Computed properties of Ba2Li2STeF2 (P4mm)

This crystal was derived from Ba2Cu2STeF2 (P4mm) by replacing Cu by Li.

We optimised the atoms and lattice with plane-wave HSE06 in VASP, keeping the symmetry. We then ran the hybrid MN15 (VASP) on the result. For comparison we relaxed it with r2SCAN (VASP) and the machine-learned potential PET-MAD-S 1.6.

Computing times, on virtual CPUs of a shared Intel Xeon server
Method | k-points | One run
HSE06 (VASP) | 4×4×2 | 4 min on 8 CPUs
r2SCAN (VASP) | 6×6×3 | 3.5 min on 2 CPUs
MN15 (VASP) | 4×4×2 | 4.4 min on 6 CPUs
PET-MAD-S 1.6 | n/a | under 1 s on 1 CPU
One run is the wall time to compute the 8-atom cell from scratch, at fixed geometry with those k-points, plus any analysis of its bands, orbitals and charges, which differs between methods. Semilocal runs correct the energies, forces and stresses of HSE06 (VASP) for a coarse k-mesh, and a single run's time leaves them out.

Spin-orbit coupling is left out of the properties listed below, though the crystal holds Te. The formation energy's elemental references include the S8 molecule. MN15 is a global hybrid meta-GGA of the Minnesota family, with many parameters that were fitted to molecules. MN15 typically makes a semiconductor's gap 1.1 eV too wide. The HSE06 k-mesh is coarse, which can put its gap about 0.05 eV off.

Tetragonal, P4mm (No. 99), with a = 4.324 Å, c = 9.521 Å
F 2c (0, 1/2, 0.171)
S 1b (1/2, 1/2, 0.842)
Li 2c (0, 1/2, 0.702)
Te 1a (0, 0, 0.525)
Ba 1a (0, 0, 0.012), 1b (1/2, 1/2, 0.331)

Ba has 4 F at 2.64 to 2.65 Å.

Property | Method and value
Band gap (eV) | HSE06 gives 3.49, r2SCAN gives 3.13, MN15 gives 4.56
Formation energy (eV/atom) | HSE06 gives −2.560, r2SCAN gives −2.677, PET-MAD-S 1.6 gives −2.699
Volume per atom (Å³) | HSE06 gives 22.25, r2SCAN gives 22.30, PET-MAD-S 1.6 gives 22.29
Bulk modulus (GPa) | PET-MAD-S 1.6 gives 42
Harmonic-mean electron mass (m_e) | r2SCAN gives 0.569

In HSE06 the gap is direct; the valence edge is mainly Te p.

At 0 K, PET-MAD-S 1.6 finds no imaginary vibration in a supercell of 32 atoms.